Relaxed structures: Mg2Zn2SiGeO8

Hydrostatic pressure was applied to Mg2Zn2SiGeO8. The atoms and the lattice relaxed at each pressure.

Mg2Zn2SiGeO8 (Cm), relaxed in PBEsol (VASP):
{"group": "Cm", "cell": {"a": 10.327, "b": 6.014, "c": 6.893, "beta": 131.51}, "sites": [["Ge", "2a", 0.3764, 0, 0.8369], ["Mg", "2a", 0.0024, 0, 0.5412], ["Mg", "2a", 0.2408, 0.5, 0.883], ["O", "2a", 0.0774, 0.5, 0.939], ["O", "2a", 0.1242, 0, 0.9175], ["O", "2a", 0.4626, 0, 0.1821], ["O", "2a", 0.4808, 0.5, 0.2148], ["O", "4b", 0.2352, 0.2327, 0.6921], ["O", "4b", 0.3451, 0.2214, 0.3789], ["Si", "2a", 0.3057, 0, 0.2057], ["Zn", "4b", 0.1346, 0.2446, 0.3188]]}

Mg2Zn2SiGeO8 (Cm), at 12 GPa, relaxed in PBEsol (VASP):
{"group": "Cm", "cell": {"a": 9.867, "b": 5.747, "c": 6.165, "beta": 126.76}, "sites": [["Ge", "2a", 0.1327, 0.5, 0.0044], ["Mg", "2a", 0.2612, 0, 0.3875], ["Mg", "2a", 0.4731, 0.5, 0.5256], ["O", "2a", 0.037, 0, 0.2752], ["O", "2a", 0.0527, 0.5, 0.2654], ["O", "2a", 0.3686, 0.5, 0.7229], ["O", "2a", 0.4078, 0, 0.7898], ["O", "4b", 0.1277, 0.2857, 0.7186], ["O", "4b", 0.2767, 0.274, 0.222], ["Si", "2a", 0.1696, 0.5, 0.5885], ["Zn", "4b", 0.3943, 0.2517, 0.0297]]}

Mg2Zn2SiGeO8 (Cm), at 16 GPa, relaxed in PBEsol (VASP):
{"group": "Cm", "cell": {"a": 9.791, "b": 5.695, "c": 6.115, "beta": 126.5}, "sites": [["Ge", "2a", 0.1322, 0.5, 0.0057], ["Mg", "2a", 0.2625, 0, 0.3894], ["Mg", "2a", 0.473, 0.5, 0.5252], ["O", "2a", 0.038, 0, 0.2756], ["O", "2a", 0.0547, 0.5, 0.265], ["O", "2a", 0.369, 0.5, 0.7239], ["O", "2a", 0.4064, 0, 0.7893], ["O", "4b", 0.1259, 0.2846, 0.7179], ["O", "4b", 0.278, 0.2732, 0.2224], ["Si", "2a", 0.1691, 0.5, 0.5883], ["Zn", "4b", 0.3937, 0.2518, 0.0285]]}
